Tetragonal Pt7Cu5 from first principles

The starting structure is a calculated one from the Alexandria database (agm003209544).

How was it computed?
Structure relaxed by r2SCAN in our DFT code. Also run on that structure: the hybrid HSE06 (our DFT code). Relaxed separately: PBEsol (our DFT code) and the machine-learned potential PET-OMat-S.

Computing times, on virtual CPUs of a shared AMD EPYC server
Method | k-points | One run
r2SCAN (our DFT code) | 11×11×2 | 2.1 min on 1 CPU
r2SCAN (VASP) | 11×11×2 | not given
PBEsol (our DFT code) | 11×11×2 | 75 s on 1 CPU
r2SCAN+SOC (VASP) | 11×11×2 | not given
r2SCAN-L (VASP) | 11×11×2 | not given
LAK (VASP) | 11×11×2 | not given
HSE06 (our DFT code) | 10×10×2 | 74 s on 8 CPUs
PET-OMat-S | n/a | under 1 s on 1 CPU
One run is the wall time to compute the 12-atom cell from scratch, at fixed geometry with those k-points, plus any analysis of its bands, orbitals and charges, which differs between methods.

HSE06 tends to make a metal's bands too wide and its moments too large, so a GGA is often nearer to measurement. The density of states is a broadened average over interpolated bands, and can be 20% or more from the value at the Fermi level itself.

Where are the atoms?
Tetragonal, P4mm (No. 99), with a = 2.756 Å, c = 21.711 Å
Cu 1a (0, 0, 0.8483), 1b (1/2, 1/2, 0.0815), 1b (1/2, 1/2, 0.2449), 1b (1/2, 1/2, 0.4084), 1b (1/2, 1/2, 0.9191)
Pt 1a (0, 0, 0.9996), 1a (0, 0, 0.1630), 1a (0, 0, 0.3267), 1a (0, 0, 0.4905), 1a (0, 0, 0.6744), 1b (1/2, 1/2, 0.5828), 1b (1/2, 1/2, 0.7675)

What does the calculation predict?
Method | Formation energy (eV/atom) | Bulk modulus (GPa) | Density of states within 0.4 eV of E_F (states/eV per atom) | Shear modulus (GPa)
r2SCAN | −0.114 | n/a | 0.94 | n/a
PBEsol | −0.088 | 235 | 1.00 | 71
PET-OMat-S | −0.099 | 193 | n/a | 58
HSE06 | n/a | n/a | 0.61 | n/a

What is known of its stability?
At 0 K, PBEsol finds no imaginary vibration at the zone centre.